Relaxed structures: ScPt2In

In ScPt2In, every In atom was replaced by Ga or Cd. Each began in the structure of ScPt2In, and the atoms and the lattice relaxed within its symmetry.

ScPt2In (I-4m2), relaxed in PBEsol (our DFT code):
{"group": "I-4m2", "cell": {"a": 3.98, "c": 8.595}, "sites": [["In", "2c", 0, 0.5, 0.25], ["Pt", "2b", 0, 0, 0.5], ["Pt", "2d", 0, 0.5, 0.75], ["Sc", "2a", 0, 0, 0]]}

ScPt2In (I-4m2), relaxed in BEEF-vdW (VASP):
{"group": "I-4m2", "cell": {"a": 4.049, "c": 8.81}, "sites": [["In", "2c", 0, 0.5, 0.25], ["Pt", "2b", 0, 0, 0.5], ["Pt", "2d", 0, 0.5, 0.75], ["Sc", "2a", 0, 0, 0]]}

ScPt2In (I-4m2), relaxed in AM05 (VASP):
{"group": "I-4m2", "cell": {"a": 3.978, "c": 8.58}, "sites": [["In", "2c", 0, 0.5, 0.25], ["Pt", "2b", 0, 0, 0.5], ["Pt", "2d", 0, 0.5, 0.75], ["Sc", "2a", 0, 0, 0]]}

ScPt2In (I-4m2), relaxed in r2SCAN+D3(BJ)-ATM+SOC (our DFT code):
{"group": "I-4m2", "cell": {"a": 3.986, "c": 8.645}, "sites": [["In", "2c", 0, 0.5, 0.25], ["Pt", "2b", 0, 0, 0.5], ["Pt", "2d", 0, 0.5, 0.75], ["Sc", "2a", 0, 0, 0]]}

ScPt2In (I-4m2), relaxed in HSE06 (our DFT code):
{"group": "I-4m2", "cell": {"a": 3.987, "c": 8.731}, "sites": [["In", "2c", 0, 0.5, 0.25], ["Pt", "2b", 0, 0, 0.5], ["Pt", "2d", 0, 0.5, 0.75], ["Sc", "2a", 0, 0, 0]]}

ScPt2In (I-4m2), relaxed in HISS (our DFT code):
{"group": "I-4m2", "cell": {"a": 3.974, "c": 8.721}, "sites": [["In", "2c", 0, 0.5, 0.25], ["Pt", "2b", 0, 0, 0.5], ["Pt", "2d", 0, 0.5, 0.75], ["Sc", "2a", 0, 0, 0]]}

ScPt2Ga (I-4m2), relaxed in PBEsol (our DFT code):
{"group": "I-4m2", "cell": {"a": 3.876, "c": 8.356}, "sites": [["Ga", "2c", 0, 0.5, 0.25], ["Pt", "2b", 0, 0, 0.5], ["Pt", "2d", 0, 0.5, 0.75], ["Sc", "2a", 0, 0, 0]]}

ScPt2Ga (I-4m2), relaxed in BEEF-vdW (VASP):
{"group": "I-4m2", "cell": {"a": 3.941, "c": 8.539}, "sites": [["Ga", "2c", 0, 0.5, 0.25], ["Pt", "2b", 0, 0, 0.5], ["Pt", "2d", 0, 0.5, 0.75], ["Sc", "2a", 0, 0, 0]]}

ScPt2Ga (I-4m2), relaxed in AM05 (VASP):
{"group": "I-4m2", "cell": {"a": 3.873, "c": 8.34}, "sites": [["Ga", "2c", 0, 0.5, 0.25], ["Pt", "2b", 0, 0, 0.5], ["Pt", "2d", 0, 0.5, 0.75], ["Sc", "2a", 0, 0, 0]]}

ScPt2Ga (I-4m2), relaxed in r2SCAN+D3(BJ)-ATM+SOC (our DFT code):
{"group": "I-4m2", "cell": {"a": 3.883, "c": 8.385}, "sites": [["Ga", "2c", 0, 0.5, 0.25], ["Pt", "2b", 0, 0, 0.5], ["Pt", "2d", 0, 0.5, 0.75], ["Sc", "2a", 0, 0, 0]]}

ScPt2Ga (I-4m2), relaxed in HSE06 (our DFT code):
{"group": "I-4m2", "cell": {"a": 3.885, "c": 8.472}, "sites": [["Ga", "2c", 0, 0.5, 0.25], ["Pt", "2b", 0, 0, 0.5], ["Pt", "2d", 0, 0.5, 0.75], ["Sc", "2a", 0, 0, 0]]}

ScPt2Ga (I-4m2), relaxed in HISS (our DFT code):
{"group": "I-4m2", "cell": {"a": 3.872, "c": 8.453}, "sites": [["Ga", "2c", 0, 0.5, 0.25], ["Pt", "2b", 0, 0, 0.5], ["Pt", "2d", 0, 0.5, 0.75], ["Sc", "2a", 0, 0, 0]]}

ScPt2Cd (I-4m2), relaxed in PBEsol (our DFT code):
{"group": "I-4m2", "cell": {"a": 3.916, "c": 8.677}, "sites": [["Cd", "2c", 0, 0.5, 0.25], ["Pt", "2b", 0, 0, 0.5], ["Pt", "2d", 0, 0.5, 0.75], ["Sc", "2a", 0, 0, 0]]}

ScPt2Cd (I-4m2), relaxed in BEEF-vdW (VASP):
{"group": "I-4m2", "cell": {"a": 3.996, "c": 8.907}, "sites": [["Cd", "2c", 0, 0.5, 0.25], ["Pt", "2b", 0, 0, 0.5], ["Pt", "2d", 0, 0.5, 0.75], ["Sc", "2a", 0, 0, 0]]}

ScPt2Cd (I-4m2), relaxed in AM05 (VASP):
{"group": "I-4m2", "cell": {"a": 3.919, "c": 8.665}, "sites": [["Cd", "2c", 0, 0.5, 0.25], ["Pt", "2b", 0, 0, 0.5], ["Pt", "2d", 0, 0.5, 0.75], ["Sc", "2a", 0, 0, 0]]}

ScPt2Cd (I-4m2), relaxed in r2SCAN+D3(BJ)-ATM+SOC (our DFT code):
{"group": "I-4m2", "cell": {"a": 3.928, "c": 8.725}, "sites": [["Cd", "2c", 0, 0.5, 0.25], ["Pt", "2b", 0, 0, 0.5], ["Pt", "2d", 0, 0.5, 0.75], ["Sc", "2a", 0, 0, 0]]}

ScPt2Cd (I-4m2), relaxed in HSE06 (our DFT code):
{"group": "I-4m2", "cell": {"a": 3.924, "c": 8.855}, "sites": [["Cd", "2c", 0, 0.5, 0.25], ["Pt", "2b", 0, 0, 0.5], ["Pt", "2d", 0, 0.5, 0.75], ["Sc", "2a", 0, 0, 0]]}

ScPt2Cd (I-4m2), relaxed in HISS (our DFT code):
{"group": "I-4m2", "cell": {"a": 3.912, "c": 8.856}, "sites": [["Cd", "2c", 0, 0.5, 0.25], ["Pt", "2b", 0, 0, 0.5], ["Pt", "2d", 0, 0.5, 0.75], ["Sc", "2a", 0, 0, 0]]}

ScPt2Cd (I-4m2), held on the lattice of ScPt2In, relaxed in r2SCAN (our DFT code):
{"group": "I-4m2", "cell": {"a": 3.994, "c": 8.712}, "sites": [["Cd", "2c", 0, 0.5, 0.25], ["Pt", "2b", 0, 0, 0.5], ["Pt", "2d", 0, 0.5, 0.75], ["Sc", "2a", 0, 0, 0]]}

ScPt2Cd (I-4m2), held on the lattice of ScPt2In, relaxed in PBEsol (our DFT code):
{"group": "I-4m2", "cell": {"a": 3.98, "c": 8.595}, "sites": [["Cd", "2c", 0, 0.5, 0.25], ["Pt", "2b", 0, 0, 0.5], ["Pt", "2d", 0, 0.5, 0.75], ["Sc", "2a", 0, 0, 0]]}

ScPt2Cd (I-4m2), held on the lattice of ScPt2In, relaxed in BEEF-vdW (VASP):
{"group": "I-4m2", "cell": {"a": 4.049, "c": 8.81}, "sites": [["Cd", "2c", 0, 0.5, 0.25], ["Pt", "2b", 0, 0, 0.5], ["Pt", "2d", 0, 0.5, 0.75], ["Sc", "2a", 0, 0, 0]]}

ScPt2Cd (I-4m2), held on the lattice of ScPt2In, relaxed in AM05 (VASP):
{"group": "I-4m2", "cell": {"a": 3.978, "c": 8.58}, "sites": [["Cd", "2c", 0, 0.5, 0.25], ["Pt", "2b", 0, 0, 0.5], ["Pt", "2d", 0, 0.5, 0.75], ["Sc", "2a", 0, 0, 0]]}

ScPt2Cd (I-4m2), held on the lattice of ScPt2In, relaxed in r2SCAN+D3(BJ)-ATM+SOC (our DFT code):
{"group": "I-4m2", "cell": {"a": 3.987, "c": 8.644}, "sites": [["Cd", "2c", 0, 0.5, 0.25], ["Pt", "2b", 0, 0, 0.5], ["Pt", "2d", 0, 0.5, 0.75], ["Sc", "2a", 0, 0, 0]]}

ScPt2Cd (I-4m2), held on the lattice of ScPt2In, relaxed in HSE06 (our DFT code):
{"group": "I-4m2", "cell": {"a": 3.987, "c": 8.731}, "sites": [["Cd", "2c", 0, 0.5, 0.25], ["Pt", "2b", 0, 0, 0.5], ["Pt", "2d", 0, 0.5, 0.75], ["Sc", "2a", 0, 0, 0]]}

ScPt2Cd (I-4m2), held on the lattice of ScPt2In, relaxed in HISS (our DFT code):
{"group": "I-4m2", "cell": {"a": 3.974, "c": 8.721}, "sites": [["Cd", "2c", 0, 0.5, 0.25], ["Pt", "2b", 0, 0, 0.5], ["Pt", "2d", 0, 0.5, 0.75], ["Sc", "2a", 0, 0, 0]]}
